Monoclinic YScAl2N4 from first principles

The starting structure is that of ScN (Fm-3m), with 1/2 of the Sc replaced by Al and 1/4 of the Sc replaced by Y in one ordered arrangement.

The geometry is from PBEsol (VASP, 520 eV cutoff) under symmetry constraints. Single-point runs followed with G0W0@PBEsol (VASP). Values from the machine-learned potential PET-OMAD-S and r2SCAN (VASP) follow a separate relaxation.

Computing times, on virtual CPUs of a shared Intel Xeon server
Method | k-points | One run
PBEsol (VASP) | 9×9×5 | 2.7 min on 1 CPU
r2SCAN (VASP) | 9×9×5 | 3.2 min on 4 CPUs
PBE0 (VASP) | 5×5×3 | 4.9 min on 16 CPUs
G0W0@PBEsol (VASP) | 4×4×2 | 13 min on 16 CPUs
PET-OMAD-S | n/a | under 1 s on 1 CPU
One run is the wall time to compute the 8-atom cell from scratch, at fixed geometry with those k-points, plus any analysis of its bands, orbitals and charges, which differs between methods.

The G0W0@PBEsol gap is rough, as its k-mesh is coarse.

data_YScAl2N4
_symmetry_space_group_name_H-M 'C2/m'
_symmetry_Int_Tables_number 12
_cell_length_a 10.151
_cell_length_b 3.099
_cell_length_c 5.451
_cell_angle_alpha 90
_cell_angle_beta 99.69
_cell_angle_gamma 90
loop_
_atom_site_label
_atom_site_fract_x
_atom_site_fract_y
_atom_site_fract_z
N1 0.1399 0 0.3632
N2 0.3645 0 0.1132
Al1 0.7457 0 0.2388
Sc1 0 0 0
Y1 0 0.5 0.5

Y has 6 N at 2.31 to 2.32 Å; Sc has 6 N at 2.23 Å; Al has 6 N at 2.05 to 2.28 Å.

At 0 K, PBEsol finds no imaginary vibration at the zone centre.

Property | PBEsol | G0W0@PBEsol | PET-OMAD-S | r2SCAN
Band gap (eV) | 0.65 | 1.76 | n/a | 1.20
Formation energy (eV/atom) | −1.525 | n/a | −1.527 | −1.615
Volume per atom (Å³) | 10.56 | n/a | 10.54 | 10.71
Mean static permittivity | 36.2 | n/a | n/a | n/a
Bulk modulus (GPa) | 204 | n/a | 192 | n/a
Harmonic-mean hole mass (m_e) | 0.46 | n/a | n/a | 0.48

In PBEsol the gap is indirect; the valence edge is mainly N p; the conduction edge is mainly Y d and Sc d. The hybrid PBE0 in the program VASP disagrees on the band gap, giving 2.56 eV.